Relaxed structures: Hf2SnSiO8

Biaxial strain was applied to Hf2SnSiO8 in the (001) plane. Positive strain is tensile. The atoms and the rest of the lattice relaxed, so that the only stress is the imposed one.

Hf2SnSiO8 (I-4m2), relaxed in LAK (VASP):
{"group": "I-4m2", "cell": {"a": 6.707, "c": 6.42}, "sites": [["Hf", "2a", 0, 0, 0], ["Hf", "2c", 0, 0.5, 0.25], ["O", "8i", 0, 0.1818, 0.3283], ["O", "8i", 0, 0.3044, 0.969], ["Si", "2b", 0, 0, 0.5], ["Sn", "2d", 0, 0.5, 0.75]]}

Hf2SnSiO8 (I-4m2), -3% biaxial strain in the (001) plane, relaxed in PBE (VASP):
{"group": "I-4m2", "cell": {"a": 6.545, "c": 6.555}, "sites": [["Hf", "2a", 0, 0, 0], ["Hf", "2c", 0, 0.5, 0.25], ["O", "8i", 0, 0.1836, 0.3268], ["O", "8i", 0, 0.306, 0.9691], ["Si", "2b", 0, 0, 0.5], ["Sn", "2d", 0, 0.5, 0.75]]}

Hf2SnSiO8 (I-4m2), -3% biaxial strain in the (001) plane, relaxed in LAK (VASP):
{"group": "I-4m2", "cell": {"a": 6.506, "c": 6.561}, "sites": [["Hf", "2a", 0, 0, 0], ["Hf", "2c", 0, 0.5, 0.25], ["O", "8i", 0, 0.1838, 0.3294], ["O", "8i", 0, 0.3054, 0.9677], ["Si", "2b", 0, 0, 0.5], ["Sn", "2d", 0, 0.5, 0.75]]}

Hf2SnSiO8 (I-4m2), -3% biaxial strain in the (001) plane, relaxed in LDA (SIESTA):
{"group": "I-4m2", "cell": {"a": 6.428, "c": 6.478}, "sites": [["Hf", "2a", 0, 0, 0], ["Hf", "2c", 0, 0.5, 0.25], ["O", "8i", 0, 0.1834, 0.3239], ["O", "8i", 0, 0.307, 0.9728], ["Si", "2b", 0, 0, 0.5], ["Sn", "2d", 0, 0.5, 0.75]]}

Hf2SnSiO8 (I-4m2), -1.5% biaxial strain in the (001) plane, relaxed in PBE (VASP):
{"group": "I-4m2", "cell": {"a": 6.646, "c": 6.482}, "sites": [["Hf", "2a", 0, 0, 0], ["Hf", "2c", 0, 0.5, 0.25], ["O", "8i", 0, 0.1827, 0.3262], ["O", "8i", 0, 0.3054, 0.9698], ["Si", "2b", 0, 0, 0.5], ["Sn", "2d", 0, 0.5, 0.75]]}

Hf2SnSiO8 (I-4m2), -1.5% biaxial strain in the (001) plane, relaxed in LAK (VASP):
{"group": "I-4m2", "cell": {"a": 6.607, "c": 6.488}, "sites": [["Hf", "2a", 0, 0, 0], ["Hf", "2c", 0, 0.5, 0.25], ["O", "8i", 0, 0.1829, 0.3289], ["O", "8i", 0, 0.3048, 0.9683], ["Si", "2b", 0, 0, 0.5], ["Sn", "2d", 0, 0.5, 0.75]]}

Hf2SnSiO8 (I-4m2), -1.5% biaxial strain in the (001) plane, relaxed in LDA (SIESTA):
{"group": "I-4m2", "cell": {"a": 6.527, "c": 6.408}, "sites": [["Hf", "2a", 0, 0, 0], ["Hf", "2c", 0, 0.5, 0.25], ["O", "8i", 0, 0.1828, 0.3235], ["O", "8i", 0, 0.3061, 0.9733], ["Si", "2b", 0, 0, 0.5], ["Sn", "2d", 0, 0.5, 0.75]]}

Hf2SnSiO8 (I-4m2), +1.5% biaxial strain in the (001) plane, relaxed in PBE (VASP):
{"group": "I-4m2", "cell": {"a": 6.848, "c": 6.358}, "sites": [["Hf", "2a", 0, 0, 0], ["Hf", "2c", 0, 0.5, 0.25], ["O", "8i", 0, 0.1801, 0.3249], ["O", "8i", 0, 0.3051, 0.9712], ["Si", "2b", 0, 0, 0.5], ["Sn", "2d", 0, 0.5, 0.75]]}

Hf2SnSiO8 (I-4m2), +1.5% biaxial strain in the (001) plane, relaxed in LAK (VASP):
{"group": "I-4m2", "cell": {"a": 6.808, "c": 6.36}, "sites": [["Hf", "2a", 0, 0, 0], ["Hf", "2c", 0, 0.5, 0.25], ["O", "8i", 0, 0.1803, 0.3275], ["O", "8i", 0, 0.3044, 0.9697], ["Si", "2b", 0, 0, 0.5], ["Sn", "2d", 0, 0.5, 0.75]]}

Hf2SnSiO8 (I-4m2), +1.5% biaxial strain in the (001) plane, relaxed in LDA (SIESTA):
{"group": "I-4m2", "cell": {"a": 6.726, "c": 6.286}, "sites": [["Hf", "2a", 0, 0, 0], ["Hf", "2c", 0, 0.5, 0.25], ["O", "8i", 0, 0.1809, 0.3227], ["O", "8i", 0, 0.305, 0.9742], ["Si", "2b", 0, 0, 0.5], ["Sn", "2d", 0, 0.5, 0.75]]}

Hf2SnSiO8 (I-4m2), +3% biaxial strain in the (001) plane, relaxed in PBE (VASP):
{"group": "I-4m2", "cell": {"a": 6.95, "c": 6.304}, "sites": [["Hf", "2a", 0, 0, 0], ["Hf", "2c", 0, 0.5, 0.25], ["O", "8i", 0, 0.1783, 0.3239], ["O", "8i", 0, 0.3055, 0.9721], ["Si", "2b", 0, 0, 0.5], ["Sn", "2d", 0, 0.5, 0.75]]}

Hf2SnSiO8 (I-4m2), +3% biaxial strain in the (001) plane, relaxed in LAK (VASP):
{"group": "I-4m2", "cell": {"a": 6.909, "c": 6.305}, "sites": [["Hf", "2a", 0, 0, 0], ["Hf", "2c", 0, 0.5, 0.25], ["O", "8i", 0, 0.1785, 0.3266], ["O", "8i", 0, 0.3049, 0.9705], ["Si", "2b", 0, 0, 0.5], ["Sn", "2d", 0, 0.5, 0.75]]}

Hf2SnSiO8 (I-4m2), +3% biaxial strain in the (001) plane, other dimensions held, relaxed in PBE (VASP):
{"group": "I-4m2", "cell": {"a": 6.95, "c": 6.417}, "sites": [["Hf", "2a", 0, 0, 0], ["Hf", "2c", 0, 0.5, 0.25], ["O", "8i", 0, 0.1782, 0.3245], ["O", "8i", 0, 0.306, 0.9718], ["Si", "2b", 0, 0, 0.5], ["Sn", "2d", 0, 0.5, 0.75]]}

Hf2SnSiO8 (I-4m2), +3% biaxial strain in the (001) plane, other dimensions held, relaxed in LAK (VASP):
{"group": "I-4m2", "cell": {"a": 6.909, "c": 6.42}, "sites": [["Hf", "2a", 0, 0, 0], ["Hf", "2c", 0, 0.5, 0.25], ["O", "8i", 0, 0.1785, 0.3273], ["O", "8i", 0, 0.3053, 0.97], ["Si", "2b", 0, 0, 0.5], ["Sn", "2d", 0, 0.5, 0.75]]}
